Relaxed structures: ScN

In strained ScN, one N atom in 16 was replaced by C, O or Si. All runs used one cell of 32 atoms, in which the atoms and the lattice normal to the strained plane relaxed.

C substituting for N in ScN (I4/mmm), under -3% of biaxial strain in the (001) plane, 1 in 16, relaxed in PBE (VASP):
{"group": "I4/mmm", "cell": {"a": 8.75, "c": 9.253}, "sites": [["C", "2b", 0, 0, 0.5], ["N", "2a", 0, 0, 0], ["N", "4c", 0, 0.5, 0], ["N", "8h", 0.2494, 0.2494, 0], ["N", "16n", 0, 0.2509, 0.2488], ["Sc", "4d", 0, 0.5, 0.25], ["Sc", "4e", 0, 0, 0.2496], ["Sc", "8f", 0.25, 0.25, 0.25], ["Sc", "8i", 0, 0.2495, 0], ["Sc", "8j", 0, 0.252, 0.5]]}

O substituting for N in ScN (I4/mmm), under -3% of biaxial strain in the (001) plane, 1 in 16, relaxed in PBE (VASP):
{"group": "I4/mmm", "cell": {"a": 8.75, "c": 9.191}, "sites": [["N", "2a", 0, 0, 0], ["N", "4c", 0, 0.5, 0], ["N", "8h", 0.249, 0.249, 0.5], ["N", "16n", 0, 0.2491, 0.2512], ["O", "2b", 0, 0, 0.5], ["Sc", "4d", 0, 0.5, 0.25], ["Sc", "4e", 0, 0, 0.2444], ["Sc", "8f", 0.25, 0.25, 0.25], ["Sc", "8i", 0, 0.2503, 0], ["Sc", "8j", 0, 0.253, 0.5]]}

Si substituting for N in ScN (I4/mmm), under -3% of biaxial strain in the (001) plane, 1 in 16, spin-polarized, relaxed in PBE (VASP):
{"group": "I4/mmm", "cell": {"a": 8.75, "c": 9.419}, "sites": [["N", "2a", 0, 0, 0], ["N", "4c", 0, 0.5, 0], ["N", "8h", 0.2489, 0.2489, 0], ["N", "16n", 0, 0.2521, 0.246], ["Sc", "4d", 0, 0.5, 0.25], ["Sc", "4e", 0, 0, 0.2338], ["Sc", "8f", 0.25, 0.25, 0.25], ["Sc", "8i", 0, 0.2488, 0], ["Sc", "8j", 0, 0.2683, 0.5], ["Si", "2b", 0, 0, 0.5]]}
